Relaxed structures: Al2PAs

In Al2PAs, one Al atom in 14 (next to 1 As and 3 P) was replaced by Mg, Ge or In. All runs used one cell of 28 atoms, in which the atoms and the lattice relaxed.

Al2PAs (R3m), relaxed in r2SCAN (VASP):
{"group": "R3m", "cell": {"a": 3.94, "c": 19.311}, "sites": [["Al", "3a", 0, 0, 0.5024], ["Al", "3a", 0, 0, 0.9976], ["As", "3a", 0, 0, 0.1247], ["P", "3a", 0, 0, 0.6252]]}

Mg substituting for Al (next to 1 As and 3 P) in Al2PAs (R3m), 1 in 14, relaxed in r2SCAN (VASP):
{"group": "R3", "cell": {"a": 10.441, "c": 19.484}, "sites": [["Al", "3a", 0, 0, 0.4966], ["Al", "9b", 0.044, 0.2367, 0.6705], ["Al", "9b", 0.0489, 0.2417, 0.1631], ["Al", "9b", 0.1431, 0.7133, 0.4953], ["Al", "9b", 0.1447, 0.715, 0.0024], ["As", "3a", 0, 0, 0.8718], ["As", "9b", 0.0501, 0.2384, 0.5438], ["As", "9b", 0.1438, 0.7148, 0.8754], ["Mg", "3a", 0, 0, 0.0037], ["P", "3a", 0, 0, 0.3747], ["P", "9b", 0.0504, 0.2504, 0.0433], ["P", "9b", 0.1394, 0.7111, 0.3739]]}

Mg substituting for Al (next to 1 As and 3 P) in Al2PAs (R3m), 1 in 14, relaxed in PBEsol (VASP):
{"group": "R3", "cell": {"a": 10.439, "c": 19.494}, "sites": [["Al", "3a", 0, 0, 0.5036], ["Al", "9b", 0.0466, 0.8098, 0.1716], ["Al", "9b", 0.0481, 0.8114, 0.6643], ["Al", "9b", 0.1403, 0.4245, 0.5037], ["Al", "9b", 0.1406, 0.4303, 0.9959], ["As", "3a", 0, 0, 0.1277], ["As", "9b", 0.0481, 0.8105, 0.7913], ["As", "9b", 0.1453, 0.4283, 0.1227], ["Mg", "3a", 0, 0, 0.9957], ["P", "3a", 0, 0, 0.6254], ["P", "9b", 0.0442, 0.8057, 0.2929], ["P", "9b", 0.1334, 0.4162, 0.6235]]}

Ge substituting for Al (next to 1 As and 3 P) in Al2PAs (R3m), 1 in 14, spin-polarized, relaxed in r2SCAN (VASP):
{"group": "R3", "cell": {"a": 10.464, "c": 19.308}, "sites": [["Al", "3a", 0, 0, 0.4974], ["Al", "9b", 0.0457, 0.2361, 0.6694], ["Al", "9b", 0.0479, 0.2391, 0.1645], ["Al", "9b", 0.1413, 0.7147, 0.4975], ["Al", "9b", 0.1428, 0.7123, 0.0021], ["As", "3a", 0, 0, 0.8725], ["As", "9b", 0.0477, 0.2376, 0.5422], ["As", "9b", 0.1433, 0.7141, 0.8749], ["Ge", "3a", 0, 0, 0.003], ["P", "3a", 0, 0, 0.3747], ["P", "9b", 0.05, 0.2471, 0.0421], ["P", "9b", 0.1417, 0.7126, 0.3747]]}

Ge substituting for Al (next to 1 As and 3 P) in Al2PAs (R3m), 1 in 14, spin-polarized, relaxed in PBEsol (VASP) (doubtful):
{"group": "R3", "cell": {"a": 10.451, "c": 19.309}, "sites": [["Al", "3a", 0, 0, 0.4971], ["Al", "9b", 0.0465, 0.2368, 0.6695], ["Al", "9b", 0.0476, 0.2382, 0.1645], ["Al", "9b", 0.1414, 0.7151, 0.4974], ["Al", "9b", 0.1424, 0.7123, 0.0023], ["As", "3a", 0, 0, 0.873], ["As", "9b", 0.047, 0.2375, 0.5422], ["As", "9b", 0.143, 0.7142, 0.8752], ["Ge", "3a", 0, 0, 0.0025], ["P", "3a", 0, 0, 0.3744], ["P", "9b", 0.0495, 0.2433, 0.0417], ["P", "9b", 0.1426, 0.7134, 0.3748]]}

In substituting for Al (next to 1 As and 3 P) in Al2PAs (R3m), 1 in 14, relaxed in r2SCAN (VASP):
{"group": "R3", "cell": {"a": 10.481, "c": 19.403}, "sites": [["Al", "3a", 0, 0, 0.502], ["Al", "9b", 0.0458, 0.8107, 0.6648], ["Al", "9b", 0.0477, 0.8072, 0.1703], ["Al", "9b", 0.1411, 0.4259, 0.5013], ["Al", "9b", 0.143, 0.4316, 0.997], ["As", "3a", 0, 0, 0.1324], ["As", "9b", 0.048, 0.8103, 0.7918], ["As", "9b", 0.1444, 0.4287, 0.1237], ["In", "3a", 0, 0, 0.9982], ["P", "3a", 0, 0, 0.6248], ["P", "9b", 0.0454, 0.8068, 0.2925], ["P", "9b", 0.1321, 0.4146, 0.6229]]}

In substituting for Al (next to 1 As and 3 P) in Al2PAs (R3m), 1 in 14, relaxed in PBEsol (VASP):
{"group": "R3", "cell": {"a": 10.481, "c": 19.404}, "sites": [["Al", "3a", 0, 0, 0.5021], ["Al", "9b", 0.0457, 0.8106, 0.6647], ["Al", "9b", 0.0479, 0.8072, 0.1704], ["Al", "9b", 0.1413, 0.4259, 0.5014], ["Al", "9b", 0.143, 0.4316, 0.9968], ["As", "3a", 0, 0, 0.1321], ["As", "9b", 0.0481, 0.8104, 0.7917], ["As", "9b", 0.1444, 0.4288, 0.1236], ["In", "3a", 0, 0, 0.9981], ["P", "3a", 0, 0, 0.6249], ["P", "9b", 0.0454, 0.8068, 0.2926], ["P", "9b", 0.1327, 0.4151, 0.6231]]}
